Relaxed structures: Ga5Al3Se4S4

In Ga5Al3Se4S4, one S atom in 12 (site 1 of 4) was replaced by P, Sb or Te. All runs used one cell of 48 atoms, in which the atoms and the lattice relaxed.

P substituting for S (site 1 of 4) in Ga5Al3Se4S4 (P3m1), 1 in 12, spin-polarized, relaxed in r2SCAN+D3(BJ):
{"group": "P31m", "cell": {"a": 6.374, "c": 31.407}, "sites": [["Al", "3c", 0, 0.3291, 0.9573], ["Al", "3c", 0, 0.3333, 0.5387], ["Al", "3c", 0, 0.6667, 0.2856], ["Ga", "1a", 0, 0, 0.72], ["Ga", "1a", 0, 0, 0.7976], ["Ga", "2b", "1/3", "2/3", 0.7197], ["Ga", "2b", "1/3", "2/3", 0.7972], ["Ga", "3c", 0, "1/3", 0.4594], ["Ga", "3c", 0, 0.3341, 0.0372], ["Ga", "3c", 0, 0.6667, 0.2063], ["P", "1a", 0, 0, 0.9266], ["S", "2b", "1/3", "2/3", 0.9299], ["S", "3c", 0, 0.3334, 0.1735], ["S", "3c", 0, 0.3338, 0.8294], ["S", "3c", 0, "2/3", 0.4264], ["Se", "1a", 0, 0, 0.0748], ["Se", "2b", "1/3", "2/3", 0.0752], ["Se", "3c", 0, 0.333, 0.6819], ["Se", "3c", 0, 0.3333, 0.3225], ["Se", "3c", 0, 0.6667, 0.5756]]}

P substituting for S (site 1 of 4) in Ga5Al3Se4S4 (P3m1), 1 in 12, spin-polarized, relaxed in rVV10:
{"group": "P31m", "cell": {"a": 6.498, "c": 31.401}, "sites": [["Al", "3c", 0, 0.3276, 0.9569], ["Al", "3c", 0, 0.3333, 0.5392], ["Al", "3c", 0, 0.6667, 0.2863], ["Ga", "1a", 0, 0, 0.719], ["Ga", "1a", 0, 0, 0.798], ["Ga", "2b", "1/3", "2/3", 0.7186], ["Ga", "2b", "1/3", "2/3", 0.7975], ["Ga", "3c", 0, 0.3333, 0.4589], ["Ga", "3c", 0, 0.3342, 0.0378], ["Ga", "3c", 0, 0.6667, 0.206], ["P", "1a", 0, 0, 0.9258], ["S", "2b", "1/3", "2/3", 0.9298], ["S", "3c", 0, 0.3334, 0.1725], ["S", "3c", 0, 0.334, 0.8305], ["S", "3c", 0, "2/3", 0.4252], ["Se", "1a", 0, 0, 0.0765], ["Se", "2b", "1/3", "2/3", 0.077], ["Se", "3c", 0, 0.3329, 0.6797], ["Se", "3c", 0, 0.3333, 0.3236], ["Se", "3c", 0, 0.6667, 0.5765]]}

Sb substituting for S (site 1 of 4) in Ga5Al3Se4S4 (P3m1), 1 in 12, spin-polarized, relaxed in r2SCAN+D3(BJ):
{"group": "P31m", "cell": {"a": 6.409, "c": 31.614}, "sites": [["Al", "3c", 0, 0.3333, 0.5376], ["Al", "3c", 0, 0.3514, 0.9614], ["Al", "3c", 0, 0.6666, 0.287], ["Ga", "1a", 0, 0, 0.717], ["Ga", "1a", 0, 0, 0.7941], ["Ga", "2b", "1/3", "2/3", 0.7167], ["Ga", "2b", "1/3", "2/3", 0.7937], ["Ga", "3c", 0, 0.3333, 0.4588], ["Ga", "3c", 0, 0.3375, 0.0404], ["Ga", "3c", 0, 0.6666, 0.2082], ["S", "2b", "1/3", "2/3", 0.932], ["S", "3c", 0, 0.3333, 0.1759], ["S", "3c", 0, 0.3343, 0.8256], ["S", "3c", 0, "2/3", 0.4263], ["Sb", "1a", 0, 0, 0.922], ["Se", "1a", 0, 0, 0.0762], ["Se", "2b", "1/3", "2/3", 0.0786], ["Se", "3c", 0, 0.3329, 0.6794], ["Se", "3c", 0, 0.3333, 0.3233], ["Se", "3c", 0, 0.6667, 0.5739]]}

Sb substituting for S (site 1 of 4) in Ga5Al3Se4S4 (P3m1), 1 in 12, spin-polarized, relaxed in rVV10:
{"group": "P31m", "cell": {"a": 6.537, "c": 31.596}, "sites": [["Al", "3c", 0, 0.3333, 0.5382], ["Al", "3c", 0, 0.3491, 0.961], ["Al", "3c", 0, 0.6666, 0.2876], ["Ga", "1a", 0, 0, 0.7159], ["Ga", "1a", 0, 0, 0.7944], ["Ga", "2b", "1/3", "2/3", 0.7155], ["Ga", "2b", "1/3", "2/3", 0.794], ["Ga", "3c", 0, 0.3333, 0.4584], ["Ga", "3c", 0, 0.3371, 0.0412], ["Ga", "3c", 0, 0.6666, 0.2078], ["S", "2b", "1/3", "2/3", 0.9322], ["S", "3c", 0, 0.3333, 0.1749], ["S", "3c", 0, 0.3345, 0.8265], ["S", "3c", 0, 0.6667, 0.4252], ["Sb", "1a", 0, 0, 0.9203], ["Se", "1a", 0, 0, 0.0781], ["Se", "2b", "1/3", "2/3", 0.0804], ["Se", "3c", 0, 0.3328, 0.6772], ["Se", "3c", 0, 0.3333, 0.3244], ["Se", "3c", 0, 0.6667, 0.575]]}

Te substituting for S (site 1 of 4) in Ga5Al3Se4S4 (P3m1), 1 in 12, relaxed in r2SCAN+D3(BJ):
{"group": "P31m", "cell": {"a": 6.377, "c": 32.087}, "sites": [["Al", "3c", 0, 0.3333, 0.5369], ["Al", "3c", 0, 0.3543, 0.9636], ["Al", "3c", 0, 0.6666, 0.2886], ["Ga", "1a", 0, 0, 0.7148], ["Ga", "1a", 0, 0, 0.7907], ["Ga", "2b", "1/3", "2/3", 0.7145], ["Ga", "2b", "1/3", "2/3", 0.7903], ["Ga", "3c", 0, 0.3333, 0.4593], ["Ga", "3c", 0, 0.3395, 0.0409], ["Ga", "3c", 0, 0.6666, 0.211], ["S", "2b", "1/3", "2/3", 0.9314], ["S", "3c", 0, 0.3331, 0.1788], ["S", "3c", 0, 0.3346, 0.8221], ["S", "3c", 0, 0.6667, 0.4271], ["Se", "1a", 0, 0, 0.076], ["Se", "2b", "1/3", "2/3", 0.0791], ["Se", "3c", 0, 0.3329, 0.6775], ["Se", "3c", 0, 0.3333, 0.3248], ["Se", "3c", 0, 0.6667, 0.5731], ["Te", "1a", 0, 0, 0.9217]]}

Te substituting for S (site 1 of 4) in Ga5Al3Se4S4 (P3m1), 1 in 12, relaxed in rVV10:
{"group": "P31m", "cell": {"a": 6.505, "c": 31.993}, "sites": [["Al", "3c", 0, 0.3333, 0.5374], ["Al", "3c", 0, 0.3546, 0.9632], ["Al", "3c", 0, 0.6666, 0.2889], ["Ga", "1a", 0, 0, 0.7141], ["Ga", "1a", 0, 0, 0.7916], ["Ga", "2b", "1/3", "2/3", 0.7138], ["Ga", "2b", "1/3", "2/3", 0.7912], ["Ga", "3c", 0, 0.3333, 0.4586], ["Ga", "3c", 0, 0.3394, 0.0417], ["Ga", "3c", 0, 0.6666, 0.2102], ["S", "2b", "1/3", "2/3", 0.931], ["S", "3c", 0, 0.3331, 0.1772], ["S", "3c", 0, 0.3348, 0.8238], ["S", "3c", 0, 0.6667, 0.4257], ["Se", "1a", 0, 0, 0.0778], ["Se", "2b", "1/3", "2/3", 0.0809], ["Se", "3c", 0, 0.3328, 0.6758], ["Se", "3c", 0, 0.3333, 0.3256], ["Se", "3c", 0, 0.6666, 0.5741], ["Te", "1a", 0, 0, 0.9209]]}
